Computed properties of K2ZnSiSe4 (I-4)

This crystal was derived from K2CdSiSe4 (I-4; itself made from CuInSe2 by substitution) by replacing Cd by Zn.

Structure relaxed by PBE in our DFT code. Also run on that structure: the hybrid HSE06@PBE (GPAW). Relaxed separately: the machine-learned potential PET-MAD-S 1.6.

Computing times, on virtual CPUs of a shared Intel Xeon (Granite Rapids) server
Method | k-points | One run
PBE (our DFT code) | 5×5×5 | 3.2 min on 1 CPU
HSE06@PBE (GPAW) | 3×3×3 | not given
PET-MAD-S 1.6 | n/a | 1.3 s on 1 CPU
One run is the wall time to compute the 8-atom cell from scratch, at fixed geometry with those k-points, plus any analysis of its bands, orbitals and charges, which differs between methods.

Property | Method and value
Band gap (eV) | PBE gives 2.21, HSE06@PBE gives 3.07
Formation energy (eV/atom) | PBE gives −0.884, PET-MAD-S 1.6 gives −1.049
Volume per atom (Å³) | PBE gives 29.16, PET-MAD-S 1.6 gives 27.93
Bulk modulus (GPa) | PET-MAD-S 1.6 gives 28
Harmonic-mean electron mass (m_e) | PBE gives 0.286
Harmonic-mean hole mass (m_e) | PBE gives 0.75

In PBE the gap is direct; the valence edge is mainly Se p.

At 0 K, PET-MAD-S 1.6 finds a vibration that is very soft or unstable.

data_K2ZnSiSe4
_symmetry_space_group_name_H-M 'I-4'
_symmetry_Int_Tables_number 82
_cell_length_a 7.318
_cell_length_b 7.318
_cell_length_c 8.712
_cell_angle_alpha 90
_cell_angle_beta 90
_cell_angle_gamma 90
loop_
_atom_site_label
_atom_site_fract_x
_atom_site_fract_y
_atom_site_fract_z
Si1 0.5 0 0.25
K1 0 0 0
K2 0 0.5 0.25
Se1 0.3504 0.227 0.1155
Zn1 0 0 0.5

Zn has 4 Se at 2.49 Å; Si has 4 Se at 2.31 Å.